Relaxed structures: ZnS

The crystal structure of ZnS at 12 GPa was changed from R3m to zinc blende, P63mc, wurtzite or rocksalt. The composition was held, and the atoms and the lattice relaxed at 12 GPa within each structure's symmetry.

ZnS (P63mc), at 12 GPa, started as P63mc, relaxed in PBEsol (VASP):
{"group": "P6_3mc", "cell": {"a": 3.637, "c": 11.946}, "sites": [["S", "2a", 0, 0, 0.187], ["S", "2b", "1/3", "2/3", 0.4373], ["Zn", "2a", 0, 0, 0.0004], ["Zn", "2b", "1/3", "2/3", 0.2503]]}

ZnS (Fm-3m), at 12 GPa, relaxed in PBEsol (VASP):
{"group": "Fm-3m", "cell": {"a": 4.861}, "sites": [["S", "4b", 0, 0, 0.5], ["Zn", "4a", 0, 0, 0]]}
